Relaxed structures: SrYGaO4

Hydrostatic pressure was applied to SrYGaO4. The atoms and the lattice relaxed at each pressure.

SrYGaO4 (I4mm), at 4 GPa, relaxed in PBE (VASP):
{"group": "I4mm", "cell": {"a": 3.8, "c": 12.179}, "sites": [["Ga", "2a", 0, 0, 0.9961], ["O", "2a", 0, 0, 0.1653], ["O", "2a", 0, 0, 0.8225], ["O", "4b", 0, 0.5, 0.0107], ["Sr", "2a", 0, 0, 0.3551], ["Y", "2a", 0, 0, 0.6395]]}

SrYGaO4 (I4mm), at 8 GPa, relaxed in PBE (VASP):
{"group": "I4mm", "cell": {"a": 3.766, "c": 12.106}, "sites": [["Ga", "2a", 0, 0, 0.9952], ["O", "2a", 0, 0, 0.1657], ["O", "2a", 0, 0, 0.8228], ["O", "4b", 0, 0.5, 0.0107], ["Sr", "2a", 0, 0, 0.3553], ["Y", "2a", 0, 0, 0.6396]]}

SrYGaO4 (I4mm), at 12 GPa, relaxed in PBE (VASP):
{"group": "I4mm", "cell": {"a": 3.735, "c": 12.04}, "sites": [["Ga", "2a", 0, 0, 0.9944], ["O", "2a", 0, 0, 0.166], ["O", "2a", 0, 0, 0.823], ["O", "4b", 0, 0.5, 0.0106], ["Sr", "2a", 0, 0, 0.3555], ["Y", "2a", 0, 0, 0.6398]]}

SrYGaO4 (I4mm), at 16 GPa, relaxed in PBE (VASP):
{"group": "I4mm", "cell": {"a": 3.707, "c": 11.98}, "sites": [["Ga", "2a", 0, 0, 0.9938], ["O", "2a", 0, 0, 0.1663], ["O", "2a", 0, 0, 0.8231], ["O", "4b", 0, 0.5, 0.0106], ["Sr", "2a", 0, 0, 0.3556], ["Y", "2a", 0, 0, 0.6399]]}
